Relaxed structures: Ni5Cu4Ge2Sb

In Ni5Cu4Ge2Sb, every Ni atom was replaced by Co, Pd, Ag or Au. Each began in the structure of Ni5Cu4Ge2Sb, and the atoms and the lattice relaxed within its symmetry.

Ni5Cu4Ge2Sb (P3m1), unstable to distortion according to a learned potential, relaxed in PBEsol (VASP):
{"group": "P3m1", "cell": {"a": 4.022, "c": 10.443}, "sites": [["Cu", "1a", 0, 0, 0.0793], ["Cu", "1b", "1/3", "2/3", 0.1625], ["Cu", "1c", "2/3", "1/3", 0.0015], ["Cu", "1c", "2/3", "1/3", 0.4886], ["Ge", "1b", "1/3", "2/3", 0.9227], ["Ge", "1c", "2/3", "1/3", 0.7116], ["Ni", "1a", 0, 0, 0.588], ["Ni", "1a", 0, 0, 0.8342], ["Ni", "1b", "1/3", "2/3", 0.4388], ["Ni", "1b", "1/3", "2/3", 0.6936], ["Ni", "1c", "2/3", "1/3", 0.2412], ["Sb", "1a", 0, 0, 0.3379]]}

Ag5Cu4Ge2Sb (P3m1), held on the lattice of Ni5Cu4Ge2Sb, relaxed in PBEsol (VASP):
{"group": "P3m1", "cell": {"a": 4.022, "c": 10.443}, "sites": [["Ag", "1a", 0, 0, 0.5785], ["Ag", "1a", 0, 0, 0.8422], ["Ag", "1b", "1/3", "2/3", 0.4282], ["Ag", "1b", "1/3", "2/3", 0.6844], ["Ag", "1c", "2/3", "1/3", 0.2151], ["Cu", "1a", 0, 0, 0.0794], ["Cu", "1b", "1/3", "2/3", 0.1696], ["Cu", "1c", "2/3", "1/3", 0.5038], ["Cu", "1c", "2/3", "1/3", 0.9803], ["Ge", "1b", "1/3", "2/3", 0.9545], ["Ge", "1c", "2/3", "1/3", 0.7419], ["Sb", "1a", 0, 0, 0.3222]]}
